Relaxed structures: ZnS

In ZnS, one S atom in 24 (site 4 of 4) was replaced by Br or Sb. All runs used one cell of 48 atoms, in which the atoms and the lattice relaxed.

Br substituting for S (site 4 of 4) in ZnS (P63mc), 1 in 24, relaxed in PBEsol (VASP):
{"group": "P31m", "cell": {"a": 6.604, "c": 24.985}, "sites": [["Br", "1a", 0, 0, 0.3428], ["S", "1a", 0, 0, 0.7203], ["S", "1a", 0, 0, 0.9677], ["S", "2b", "1/3", "2/3", 0.3422], ["S", "2b", "1/3", "2/3", 0.7202], ["S", "2b", "1/3", "2/3", 0.9679], ["S", "3c", 0, 0.3321, 0.0915], ["S", "3c", 0, 0.3331, 0.5964], ["S", "3c", 0, 0.6624, 0.2156], ["S", "3c", 0, 0.6666, 0.8442], ["S", "3c", 0, 0.6671, 0.4719], ["Zn", "1a", 0, 0, 0.2366], ["Zn", "1a", 0, 0, 0.6275], ["Zn", "1a", 0, 0, 0.8745], ["Zn", "2b", "1/3", "2/3", 0.2472], ["Zn", "2b", "1/3", "2/3", 0.6274], ["Zn", "2b", "1/3", "2/3", 0.8747], ["Zn", "3c", 0, 0.3331, 0.9979], ["Zn", "3c", 0, 0.3346, 0.5039], ["Zn", "3c", 0, 0.631, 0.3807], ["Zn", "3c", 0, 0.6646, 0.1212], ["Zn", "3c", 0, 0.6666, 0.751]]}

Sb substituting for S (site 4 of 4) in ZnS (P63mc), 1 in 24, spin-polarized, relaxed in PBEsol (VASP):
{"group": "P31m", "cell": {"a": 6.58, "c": 25.026}, "sites": [["S", "1a", 0, 0, 0.7205], ["S", "1a", 0, 0, 0.9669], ["S", "2b", "1/3", "2/3", 0.3432], ["S", "2b", "1/3", "2/3", 0.7198], ["S", "2b", "1/3", "2/3", 0.9674], ["S", "3c", 0, 0.3306, 0.0907], ["S", "3c", 0, 0.332, 0.5966], ["S", "3c", 0, 0.6606, 0.2141], ["S", "3c", 0, 0.6618, 0.473], ["S", "3c", 0, 0.6662, 0.8438], ["Sb", "1a", 0, 0, 0.3413], ["Zn", "1a", 0, 0, 0.2407], ["Zn", "1a", 0, 0, 0.628], ["Zn", "1a", 0, 0, 0.8743], ["Zn", "2b", "1/3", "2/3", 0.2477], ["Zn", "2b", "1/3", "2/3", 0.627], ["Zn", "2b", "1/3", "2/3", 0.8748], ["Zn", "3c", 0, 0.3302, 0.5039], ["Zn", "3c", 0, 0.3326, 0.998], ["Zn", "3c", 0, 0.6429, 0.3807], ["Zn", "3c", 0, 0.6627, 0.1215], ["Zn", "3c", 0, 0.666, 0.751]]}
